SrV2Ta2O9 (Cmc21)

The starting structure is that of BaBi2Nb2O9 (Cmc21), with Bi replaced by V, Ba replaced by Sr, and Nb replaced by Ta.

VASP relaxed the atoms and the lattice in PBE+U, with PBE PAW potentials (O, V_pv, Sr_sv, Ta_pv), a 520 eV cutoff, Gaussian smearing of 0.05 eV, U = 3.25 eV on V d and 4×4×4 k-points along the computed cell's own vectors. r2SCAN was run once at that geometry, with no U, from the same starting spins. The spins are collinear and spin–orbit coupling is left out, so no moment has an orbital part. An atom's moment is the part within a sphere round it, so the atoms' moments needn't add up to the cell's. In a test, such moments on V to Ni lay typically 0.2 to 0.4 μB from measured ordered moments. In a test, a search of spin orders like the one below ended with antiparallel spins for three in four known antiferromagnets, and with parallel ones for seven in eight ferromagnets.

Computing times, on virtual CPUs of a shared server
Method | k-points | Work | Runs | Total CPU time
PBE+U (VASP) | 4×4×4 | 1 cell of 28 atoms, relaxed | 7 | 18 h
r2SCAN (VASP) | 4×4×4 | 1 cell of 28 atoms, fixed geometry | 1 | 2.3 h
A total includes any relaxation, mostly from another method's geometry, and further runs for band edges, spin states, other properties or references, whose cells and meshes can differ.

The atoms moved far, or the cell changed much in shape, as it relaxed. So its bonds may not be those of the starting structure. The PBE+U formation energy is against the pure elements, each relaxed by the same method but with no U on V. It includes the fitted corrections of Wang et al. (2021) that the Materials Project uses: −0.687 eV for each O and −1.700 eV for each V. In a test on known compounds, such values lay typically 0.05 eV per atom from measured enthalpies, and over 0.18 in one case of ten. It doesn't show whether the crystal is stable against other compounds.

Net spin moment of the 28-atom cell: PBE+U gives 8.00 μB, r2SCAN gives 8.01 μB
Formation energy: PBE+U gives −3.044 eV/atom
Volume: PBE+U gives 13.70 Å³ per atom

In PBE+U the state given has parallel spins, and a gap at the computed k-points. Its spins started with sizes of 3 μB on V. The crystal was first relaxed from a start with parallel spins, and two other patterns of signs were then tried at that geometry. The first state is the one given. The nearest other had antiparallel spins that cancel, and lay 12 meV per atom of V above it. An order that wasn't tried may lie lower. The relaxation kept the symmetry of the atoms and their starting spins. Any distortions of under 0.02 Å were then averaged out.

The crystal is orthorhombic (Cmc21). Its 28-atom cell in extended XYZ format, in Å:
28
Lattice="0 5.6152 0 0 0 5.5139 12.3919 -2.8076 0" pbc="T T T"
O 6.429 -0.897 4.546
O 1.635 2.833 0.99
O 3.926 2.026 2.317
O 1.635 2.782 3.747
O 10.216 2.844 0.946
O 2.176 0.037 0.946
O 3.926 3.589 5.074
O 8.466 0.782 5.074
O 10.216 2.771 3.703
O 2.176 -0.037 3.703
O 10.757 0.026 0.99
O 10.757 -0.026 3.747
O 5.963 3.705 1.789
O 5.963 1.91 4.546
O 6.429 0.897 1.789
O 8.466 -0.782 2.317
O 0 4.503 5.1
O 0 1.113 2.343
V 7.15 -0.598 0.825
V 7.15 0.598 3.582
V 5.242 3.405 3.582
V 5.242 2.21 0.825
Sr 0 4.23 2.386
Sr 0 1.385 5.143
Ta 10.29 -1.379 2.38
Ta 10.29 1.379 5.137
Ta 2.102 1.429 2.38
Ta 2.102 4.186 5.137

Spin moments in μB, in the same order of atoms:
PBE+U: −0.05 0.00 −0.02 0.00 0.00 0.00 −0.02 −0.02 0.00 0.00 0.00 0.00 −0.05 −0.05 −0.05 −0.02 0.00 0.00 1.93 1.93 1.93 1.93 0.00 0.00 0.02 0.02 0.02 0.02
r2SCAN: −0.08 0.00 −0.01 0.00 0.00 0.00 −0.01 −0.01 0.00 0.00 0.00 0.00 −0.08 −0.08 −0.08 −0.01 0.00 0.00 1.91 1.91 1.91 1.91 0.00 0.00 0.02 0.02 0.02 0.02